Relaxed structures: Ag2CuAsS4

The As and Ag atoms of Ag2CuAsS4 were arranged in different patterns on the sites that they share. All patterns used one cell of 16 atoms with 6 of these sites, and the atoms and the lattice relaxed.

Ag2CuAsS4 (C2), relaxed in PBEsol (GPAW):
{"group": "C2", "cell": {"a": 7.915, "b": 10.438, "c": 5.597, "beta": 135.0}, "sites": [["Ag", "2a", 0, 0.9999, 0], ["Ag", "2b", 0, 0.7499, 0.5], ["As", "2b", 0, 0.25, 0.5], ["Cu", "2a", 0, 0.5, 0], ["S", "4c", 0.2124, 0.3759, 0.9589], ["S", "4c", 0.2464, 0.1241, 0.534]]}

Ag2CuAsS4 (Fmm2), relaxed in r2SCAN (VASP):
{"group": "Fmm2", "cell": {"a": 7.498, "b": 7.499, "c": 11.905}, "sites": [["Ag", "8b", 0.25, 0.25, 0.2294], ["As", "4a", 0, 0, 0.9794], ["Cu", "4a", 0, 0, 0.4794], ["S", "8c", 0, 0.2431, 0.8721], ["S", "8d", 0.243, 0, 0.0867]]}

Ag2CuAsS4 (Fmm2), relaxed in PBEsol (GPAW):
{"group": "Fmm2", "cell": {"a": 7.483, "b": 7.484, "c": 11.678}, "sites": [["Ag", "8b", 0.25, 0.25, 0.2294], ["As", "4a", 0, 0, 0.9794], ["Cu", "4a", 0, 0, 0.4794], ["S", "8c", 0, 0.2471, 0.8691], ["S", "8d", 0.2473, 0, 0.0897]]}

Ag2CuAsS4 (Aem2), relaxed in PBEsol (GPAW):
{"group": "Aem2", "cell": {"a": 7.737, "b": 8.379, "c": 10.098}, "sites": [["Ag", "4b", 0.5, 0, 0.4946], ["Ag", "4c", 0.2518, 0.25, 0.7358], ["As", "4a", 0, 0, 0.4793], ["Cu", "4c", 0.2345, 0.25, 0.2307], ["S", "4c", 0.0098, 0.25, 0.086], ["S", "4c", 0.4775, 0.25, 0.1142], ["S", "8d", 0.2338, 0.0174, 0.3473]]}

Ag2CuAsS4 (Ama2), relaxed in PBEsol (GPAW):
{"group": "Ama2", "cell": {"a": 8.691, "b": 7.769, "c": 9.564}, "sites": [["Ag", "4a", 0, 0, 0.9759], ["Ag", "4b", 0.25, 0.2446, 0.7237], ["As", "4a", 0, 0, 0.4603], ["Cu", "4b", 0.25, 0.2724, 0.2245], ["S", "4b", 0.25, 0.0238, 0.3584], ["S", "4b", 0.25, 0.4905, 0.3718], ["S", "8c", 0.018, 0.2739, 0.1103]]}
